Relaxed structures: Hf6Ta2C5N3

One point defect at a time was put into Hf6Ta2C5N3: N vacancy (site 2 of 3); Hf vacancy (site 6 of 6). The perfect cell has 32 atoms. Its lattice was held, and the atoms relaxed.

Hf6Ta2C5N3 (Pm), relaxed in r2SCAN:
{"group": "Pm", "cell": {"a": 5.596, "b": 3.224, "c": 10.669, "beta": 99.97}, "sites": [["C", "1a", 0.1268, 0, 0.3658], ["C", "1a", 0.874, 0, 0.6274], ["C", "1b", 0.1224, 0.5, 0.8825], ["C", "1b", 0.3752, 0.5, 0.6266], ["C", "1b", 0.6175, 0.5, 0.3673], ["Hf", "1a", 0.2447, 0, 0.7513], ["Hf", "1a", 0.4988, 0, 0.5003], ["Hf", "1a", 0.7481, 0, 0.2476], ["Hf", "1b", 0.4957, 0.5, 0.0015], ["Hf", "1b", 0.7503, 0.5, 0.7502], ["Hf", "1b", 0.9986, 0.5, 0.497], ["N", "1a", 0.3742, 0, 0.1241], ["N", "1a", 0.6319, 0, 0.8844], ["N", "1b", 0.8771, 0.5, 0.1221], ["Ta", "1a", 0.0118, 0, 0], ["Ta", "1b", 0.2529, 0.5, 0.2518]]}

Hf6Ta2C5N3 (Pm), relaxed in PBEsol:
{"group": "Pm", "cell": {"a": 5.564, "b": 3.205, "c": 10.6, "beta": 100.01}, "sites": [["C", "1a", 0.1268, 0, 0.3662], ["C", "1a", 0.8744, 0, 0.6271], ["C", "1b", 0.1226, 0.5, 0.8824], ["C", "1b", 0.375, 0.5, 0.6265], ["C", "1b", 0.6175, 0.5, 0.3678], ["Hf", "1a", 0.2461, 0, 0.7517], ["Hf", "1a", 0.4989, 0, 0.4999], ["Hf", "1a", 0.748, 0, 0.2472], ["Hf", "1b", 0.4972, 0.5, 0.002], ["Hf", "1b", 0.7503, 0.5, 0.7507], ["Hf", "1b", 0.9985, 0.5, 0.4971], ["N", "1a", 0.3726, 0, 0.1244], ["N", "1a", 0.632, 0, 0.8836], ["N", "1b", 0.8785, 0.5, 0.1223], ["Ta", "1a", 0.0096, 0, 0.0006], ["Ta", "1b", 0.2522, 0.5, 0.2507]]}

A neutral N vacancy (site 2 of 3) in Hf6Ta2C5N3 (Pm), 32-atom cell, relaxed in r2SCAN:
31
Lattice="0 -6.4475 0 5.5964 -3.2237 0.0049 -1.8562 3.2237 10.5064" pbc="T T T"
C 4.68 -8.059 1.21
N 1.85 -6.443 1.236
C 4.705 -4.836 1.217
N 1.85 -3.228 1.236
Hf 3.755 -6.442 2.616
Hf 0.934 -4.836 2.629
Hf 3.755 -3.229 2.616
Hf 0.93 -1.612 2.631
C 2.803 -4.836 3.927
C 0.01 -3.223 3.915
C 2.799 -1.612 3.923
C 0.01 0 3.915
Hf 1.877 -6.445 5.251
Hf 4.656 -4.836 5.284
Hf 1.877 -3.226 5.251
Hf -0.929 1.612 5.309
C 0.972 -4.836 6.646
C 3.708 -6.447 6.664
C 3.708 -3.224 6.664
C 0.96 -1.612 6.684
Ta 2.79 -4.836 7.832
Hf 0.025 -3.196 7.909
Ta 2.767 -1.612 7.866
Hf 0.025 -0.028 7.909
N 1.895 -3.226 9.216
N -0.947 -1.612 9.216
N 1.895 0.003 9.216
Ta 3.695 -6.42 10.504
Hf 0.968 -4.836 10.499
Ta 3.695 -3.251 10.504
Hf 0.961 -1.612 10.487

A neutral N vacancy (site 2 of 3) in Hf6Ta2C5N3 (Pm), 32-atom cell, relaxed in PBEsol:
31
Lattice="0 -6.4101 0 5.5637 -3.2051 0.0032 -1.8484 3.2051 10.4378" pbc="T T T"
C 4.651 -8.013 1.207
N 1.833 -6.41 1.228
C 4.68 -4.808 1.208
N 1.833 -3.205 1.228
Hf 3.726 -6.404 2.595
Hf 0.928 -4.808 2.607
Hf 3.726 -3.211 2.595
Hf 0.925 -1.603 2.605
C 2.786 -4.808 3.901
C 0.007 -3.205 3.893
C 2.782 -1.603 3.899
C 0.007 0 3.893
Hf 1.864 -6.407 5.216
Hf 4.629 -4.808 5.246
Hf 1.864 -3.208 5.216
Hf -0.924 1.603 5.271
C 3.686 -6.413 6.618
C 0.961 -4.808 6.599
C 3.686 -3.202 6.618
C 0.953 -1.603 6.632
Ta 2.775 -4.808 7.802
Ta 2.742 -1.603 7.814
Hf 0.026 -3.177 7.855
Hf 0.026 -0.028 7.855
N 1.887 -3.207 9.149
N 1.887 0.002 9.149
N -0.947 -1.603 9.152
Ta 3.672 -6.374 10.439
Hf 0.963 -4.808 10.431
Ta 3.672 -3.241 10.439
Hf 0.949 -1.603 10.412

A neutral Hf vacancy (site 6 of 6) in Hf6Ta2C5N3 (Pm), 32-atom cell, relaxed in r2SCAN:
31
Lattice="0 -6.4475 0 5.5964 -3.2237 0.0049 -1.8562 3.2237 10.5064" pbc="T T T"
Ta 5.538 -3.224 0.032
Hf 2.813 -8.024 0.056
Ta 5.497 -6.447 0.098
Hf 2.813 -4.871 0.056
C 4.733 -8.098 1.141
N 1.738 -6.447 1.106
C 4.733 -4.797 1.141
N 1.839 -3.224 1.246
Hf 0.94 -4.814 2.668
Hf 3.724 -3.224 2.674
Hf 0.94 -1.634 2.668
C 0.009 0 3.909
C 2.781 -4.789 3.953
C 0.068 -3.224 3.967
C 2.781 -1.658 3.953
Hf 4.66 -8.03 5.221
Hf 1.91 -6.448 5.195
Hf 4.66 -4.865 5.221
Hf 1.882 -3.224 5.267
C 3.713 -6.448 6.656
C 0.983 -4.839 6.667
C 3.709 -3.224 6.687
C 0.983 -1.609 6.667
Ta 2.801 -4.839 7.83
Ta 2.801 -1.608 7.83
Hf 0.021 -3.224 7.897
Hf 0.021 0 7.89
N 1.889 -3.224 9.23
N -0.927 -1.598 9.211
N 1.865 0 9.219
N -0.927 1.598 9.211

A neutral Hf vacancy (site 6 of 6) in Hf6Ta2C5N3 (Pm), 32-atom cell, relaxed in PBEsol:
31
Lattice="0 -6.4101 0 5.5637 -3.2051 0.0032 -1.8484 3.2051 10.4378" pbc="T T T"
Hf 2.795 -7.979 0.05
Hf 2.795 -4.841 0.05
Ta 5.512 -3.205 0.014
Ta 5.481 -6.41 0.088
N 1.732 -6.41 1.119
C 4.697 -8.044 1.152
C 4.697 -4.776 1.152
N 1.827 -3.205 1.243
Hf 0.935 -4.793 2.635
Hf 3.705 -3.205 2.637
Hf 0.935 -1.618 2.635
C 2.768 -4.77 3.923
C 0.057 -3.205 3.936
C 2.768 -1.64 3.923
C 0.007 0 3.888
Hf 4.634 -7.988 5.19
Hf 1.893 -6.41 5.169
Hf 4.634 -4.832 5.19
Hf 1.869 -3.205 5.232
C 3.689 -6.41 6.609
C 0.973 -4.809 6.613
C 3.683 -3.205 6.631
C 0.973 -1.601 6.613
Ta 2.782 -4.813 7.794
Hf 0.016 -3.205 7.848
Ta 2.782 -1.597 7.794
Hf 0.016 0 7.843
N 1.885 -3.205 9.164
N -0.932 -1.589 9.153
N 1.854 0 9.151
N -0.932 1.589 9.153
